Relaxed structures: TiO2

In TiO2, one Ti atom in 10 was replaced by Se, Sr or Lu. All runs used one cell of 30 atoms, in which the atoms and the lattice relaxed.

Se substituting for Ti in TiO2 (I41/amd), 1 in 10, relaxed in PBEsol:
30
Lattice="-5.6502 -1.8935 4.7478 1.9543 -5.704 4.822 5.7447 1.8933 4.8589" pbc="T T T"
Ti 1.873 -0.014 2.415
O 0.025 -0.083 2.81
O 2.001 -3.862 4.443
O 1.933 0.049 4.365
Ti 0.034 -3.773 4.747
Ti 0.042 -0.011 4.808
Ti 3.859 0.116 4.768
O -3.771 -1.959 5.126
O 0.085 -1.902 5.218
O 3.696 -1.884 5.282
O 3.824 -3.899 6.758
O -3.687 -3.816 6.754
O 0.144 -3.794 6.838
O 0.112 -0.012 6.793
O 3.765 0.022 6.759
Se 3.725 -1.791 7.066
Ti 0.075 -5.603 7.237
Ti 0.025 -1.896 7.198
O -1.775 -5.665 7.6
O -1.816 -1.884 7.553
O 2.018 -1.87 7.607
O 5.915 -1.856 7.755
O 0.083 -1.94 9.146
O 0.105 -5.696 9.204
O 3.902 -1.924 9.433
Ti -1.819 -5.842 9.597
Ti 2.078 -1.976 9.684
O 1.97 -3.839 10.038
O 5.841 -3.797 10.073
Ti 2.058 -3.822 12.065

Se substituting for Ti in TiO2 (I41/amd), 1 in 10, relaxed in r2SCAN:
30
Lattice="-5.657 -1.9036 4.7555 1.9789 -5.7446 4.8523 5.7738 1.8911 4.8883" pbc="T T T"
Ti 1.874 -0.018 2.425
O 0.026 -0.104 2.822
O 1.944 0.046 4.375
O 2.035 -3.909 4.477
Ti 0.05 -3.8 4.765
Ti 0.048 -0.022 4.827
Ti 3.88 0.128 4.77
O -3.767 -1.994 5.124
O 0.097 -1.923 5.243
O 3.684 -1.895 5.312
O 3.854 -3.967 6.786
O -3.676 -3.85 6.774
O 0.138 -0.023 6.818
O 3.763 0.01 6.786
O 0.184 -3.818 6.881
Se 3.718 -1.75 7.06
Ti 0.046 -1.906 7.229
Ti 0.095 -5.612 7.281
O -1.748 -5.695 7.635
O -1.799 -1.892 7.575
O 2.062 -1.875 7.626
O 5.985 -1.883 7.822
O 0.131 -5.736 9.25
O 0.099 -1.968 9.173
O 3.947 -1.969 9.53
Ti -1.799 -5.915 9.653
Ti 2.137 -2.02 9.747
O 2.002 -3.887 10.087
O 5.893 -3.84 10.136
Ti 2.109 -3.865 12.129

Se substituting for Ti in TiO2 (I41/amd), 1 in 10, relaxed in HSE06:
30
Lattice="-5.6269 -1.8933 4.7509 1.9803 -5.7211 4.8587 5.7591 1.8847 4.9041" pbc="T T T"
Ti 1.868 -0.018 2.427
O 0.03 -0.101 2.835
O 1.938 0.047 4.37
O 2.04 -3.896 4.48
Ti 0.07 -3.781 4.772
Ti 0.054 -0.019 4.832
Ti 3.87 0.134 4.777
O -3.746 -1.989 5.129
O 0.097 -1.913 5.257
O 3.669 -1.882 5.335
O 3.848 -3.962 6.783
O -3.643 -3.834 6.764
O 0.148 -0.023 6.816
O 3.76 0.009 6.789
O 0.194 -3.801 6.88
Se 3.713 -1.731 7.067
Ti 0.054 -1.891 7.239
Ti 0.105 -5.583 7.29
O -1.724 -5.678 7.648
O -1.78 -1.874 7.589
O 2.075 -1.86 7.639
O 5.99 -1.869 7.86
O 0.144 -5.708 9.247
O 0.105 -1.955 9.166
O 3.948 -1.961 9.544
Ti -1.776 -5.897 9.662
Ti 2.165 -2.011 9.763
O 2.009 -3.87 10.114
O 5.882 -3.823 10.164
Ti 2.123 -3.845 12.146

Sr substituting for Ti in TiO2 (I41/amd), 1 in 10, relaxed in PBEsol (doubtful: the cell's symmetry or starting geometry may have kept it from a lower structure):
30
Lattice="-5.643 -2.0004 5.4494 1.6684 -5.3633 5.4494 5.643 2.0004 5.4494" pbc="T T T"
Ti 1.876 -0.045 2.983
O 1.794 -0.059 4.92
O -3.183 -2.187 5.082
Ti 0.104 -3.619 5.407
O 1.857 -3.962 5.546
Ti 3.645 0.174 5.526
O 3.641 -1.676 5.861
O -0.091 -1.796 6.046
O 3.801 -3.949 7.374
O 3.48 0.598 7.374
O -0.236 -3.797 7.456
O -3.768 -3.555 7.456
Ti -0.203 -1.863 8.006
Sr 3.641 -1.676 8.299
Ti -0.237 -5.307 8.432
O 1.653 -5.358 8.824
O -2.206 -5.338 8.925
O -1.799 -2.015 8.925
O 1.298 -2.149 8.971
O 5.983 -1.202 8.971
O -0.155 -5.293 10.37
O 4.821 -3.165 10.531
O 3.641 -1.676 10.684
Ti 1.653 -5.358 10.898
Ti 1.535 -1.733 10.857
Ti -2.006 -5.526 10.976
O -0.219 -1.39 10.996
O 1.729 -3.556 11.496
O 1.653 -5.358 13.087
Ti 1.842 -3.488 13.455

Sr substituting for Ti in TiO2 (I41/amd), 1 in 10, relaxed in r2SCAN (doubtful: the cell's symmetry or starting geometry may have kept it from a lower structure):
30
Lattice="-5.6552 -2.0008 5.4705 1.6765 -5.3772 5.4705 5.6552 2.0008 5.4705" pbc="T T T"
Ti 1.884 -0.047 2.99
O 1.799 -0.055 4.935
O -3.204 -2.19 5.094
Ti 0.117 -3.631 5.432
Ti 3.652 0.17 5.547
O 1.867 -3.967 5.585
O 3.651 -1.682 5.886
O -0.082 -1.797 6.066
O 3.827 -3.969 7.396
O 3.474 0.604 7.396
O -0.237 -3.811 7.481
O -3.771 -3.556 7.481
Ti -0.205 -1.866 8.033
Sr 3.651 -1.682 8.336
Ti -0.237 -5.319 8.46
O 1.662 -5.372 8.856
O -2.212 -5.343 8.962
O 1.288 -2.158 9.013
O -1.797 -2.024 8.961
O 6.014 -1.207 9.013
O -0.152 -5.311 10.406
O 4.851 -3.176 10.565
O 3.651 -1.682 10.732
Ti 1.662 -5.372 10.932
Ti 1.53 -1.735 10.902
Ti -2.005 -5.536 11.017
O -0.221 -1.399 11.056
O 1.729 -3.569 11.537
O 1.662 -5.371 13.146
Ti 1.851 -3.5 13.504

Sr substituting for Ti in TiO2 (I41/amd), 1 in 10, relaxed in HSE06 (doubtful: the cell's symmetry or starting geometry may have kept it from a lower structure):
30
Lattice="-5.6486 -1.9936 5.4531 1.6767 -5.3638 5.4531 5.6486 1.9936 5.4531" pbc="T T T"
Ti 1.878 -0.044 2.979
O 1.797 -0.041 4.915
O -3.188 -2.207 5.108
Ti 0.13 -3.626 5.42
Ti 3.648 0.166 5.523
O 1.873 -3.948 5.564
O 3.648 -1.679 5.861
O -0.069 -1.795 6.044
O 3.808 -3.961 7.372
O 3.488 0.602 7.372
O -0.226 -3.798 7.468
O -3.776 -3.548 7.468
Ti -0.204 -1.857 8.004
Sr 3.648 -1.679 8.305
Ti -0.231 -5.308 8.432
O 1.662 -5.358 8.837
O -2.205 -5.345 8.928
O -1.796 -2.001 8.928
O 1.278 -2.124 8.98
O 6.018 -1.235 8.98
O -0.15 -5.312 10.369
O 4.835 -3.146 10.562
O 3.648 -1.679 10.696
Ti 1.662 -5.358 10.897
Ti 1.517 -1.727 10.873
Ti -2.001 -5.519 10.976
O -0.226 -1.405 11.017
O 1.716 -3.557 11.497
O 1.662 -5.358 13.079
Ti 1.851 -3.496 13.457

Lu substituting for Ti in TiO2 (I41/amd), 1 in 10, spin-polarized, relaxed in PBEsol:
{"group": "I-4", "cell": {"a": 8.513, "c": 9.702}, "sites": [["Lu", "2c", 0, 0.5, 0.25], ["O", "4e", 0, 0, 0.2912], ["O", "4f", 0, 0.5, 0.0229], ["O", "8g", 0.0916, 0.7992, 0.9643], ["O", "8g", 0.1015, 0.3013, 0.791], ["O", "8g", 0.1028, 0.8053, 0.5468], ["O", "8g", 0.1139, 0.2895, 0.1951], ["Ti", "2b", 0, 0, 0.5], ["Ti", "8g", 0.0956, 0.7996, 0.7517], ["Ti", "8g", 0.1029, 0.2994, 0.9967]]}

Lu substituting for Ti in TiO2 (I41/amd), 1 in 10, spin-polarized, relaxed in r2SCAN:
{"group": "I-4", "cell": {"a": 8.528, "c": 9.756}, "sites": [["Lu", "2c", 0, 0.5, 0.25], ["O", "4e", 0, 0, 0.2919], ["O", "4f", 0, 0.5, 0.0232], ["O", "8g", 0.0912, 0.7997, 0.9654], ["O", "8g", 0.1008, 0.3012, 0.7919], ["O", "8g", 0.1034, 0.8057, 0.5475], ["O", "8g", 0.1148, 0.2894, 0.1942], ["Ti", "2b", 0, 0, 0.5], ["Ti", "8g", 0.0959, 0.7995, 0.7509], ["Ti", "8g", 0.1031, 0.2999, 0.9964]]}
